Relaxed structures: SbNTe

Biaxial strain was applied to SbNTe in the (001) plane. Positive strain is tensile. Indices refer to the conventional cell of the ordered crystal (P21/c). The atoms and the rest of the lattice relaxed, so that the only stress is the imposed one.

SbNTe (P21/c), relaxed in LDA (CP2K):
{"group": "P2_1/c", "cell": {"a": 8.563, "b": 4.503, "c": 9.787, "beta": 98.47}, "sites": [["N", "4e", 0.4716, 0.5963, 0.9703], ["Sb", "4e", 0.0935, 0.7088, 0.4233], ["Te", "4e", 0.1989, 0.2165, 0.7294]]}

SbNTe (P21/c), +1% biaxial strain in the (001) plane, relaxed in rVV10 (our DFT code) (doubtful: the cells may differ in a second way, such as a distortion that only some of them made, so their differences needn't come from the stated change):
{"group": "P2_1/c", "cell": {"a": 8.849, "b": 4.841, "c": 9.894, "beta": 99.1}, "sites": [["N", "4e", 0.4874, 0.6119, 0.9965], ["Sb", "4e", 0.0916, 0.695, 0.4245], ["Te", "4e", 0.1961, 0.1998, 0.7321]]}

SbNTe (P21/c), +1% biaxial strain in the (001) plane, relaxed in HSE06+D3(BJ) (our DFT code):
{"group": "P2_1/c", "cell": {"a": 8.834, "b": 4.711, "c": 9.581, "beta": 98.19}, "sites": [["N", "4e", 0.4841, 0.6117, 0.0001], ["Sb", "4e", 0.0875, 0.6961, 0.4238], ["Te", "4e", 0.1913, 0.1986, 0.7329]]}

SbNTe (P21/c), +2% biaxial strain in the (001) plane, relaxed in rVV10 (our DFT code):
{"group": "P2_1/c", "cell": {"a": 8.936, "b": 4.889, "c": 9.836, "beta": 98.39}, "sites": [["N", "4e", 0.4817, 0.5964, 0.9731], ["Sb", "4e", 0.0907, 0.6931, 0.4237], ["Te", "4e", 0.1935, 0.2008, 0.7299]]}

SbNTe (P21/c), +2% biaxial strain in the (001) plane, relaxed in HSE06+D3(BJ) (our DFT code):
{"group": "P2_1/c", "cell": {"a": 8.922, "b": 4.758, "c": 9.524, "beta": 97.84}, "sites": [["N", "4e", 0.4804, 0.6032, 0.9808], ["Sb", "4e", 0.0866, 0.6944, 0.4235], ["Te", "4e", 0.189, 0.1989, 0.7322]]}

SbNTe (P21/c), +3% biaxial strain in the (001) plane, relaxed in rVV10 (our DFT code):
{"group": "P2_1/c", "cell": {"a": 9.024, "b": 4.937, "c": 9.781, "beta": 98.49}, "sites": [["N", "4e", 0.4812, 0.5948, 0.9726], ["Sb", "4e", 0.09, 0.6916, 0.4243], ["Te", "4e", 0.1914, 0.1996, 0.7305]]}

SbNTe (P21/c), +3% biaxial strain in the (001) plane, relaxed in HSE06+D3(BJ) (our DFT code):
{"group": "P2_1/c", "cell": {"a": 9.01, "b": 4.804, "c": 9.472, "beta": 97.9}, "sites": [["N", "4e", 0.4812, 0.6013, 0.9788], ["Sb", "4e", 0.0862, 0.6926, 0.424], ["Te", "4e", 0.1868, 0.1991, 0.7326]]}

SbNTe (P21/c), +3% biaxial strain in the (001) plane, other dimensions held, relaxed in rVV10 (our DFT code):
{"group": "P2_1/c", "cell": {"a": 9.024, "b": 4.937, "c": 9.957, "beta": 98.39}, "sites": [["N", "4e", 0.4809, 0.5929, 0.9715], ["Sb", "4e", 0.0887, 0.69, 0.4225], ["Te", "4e", 0.1913, 0.198, 0.7307]]}
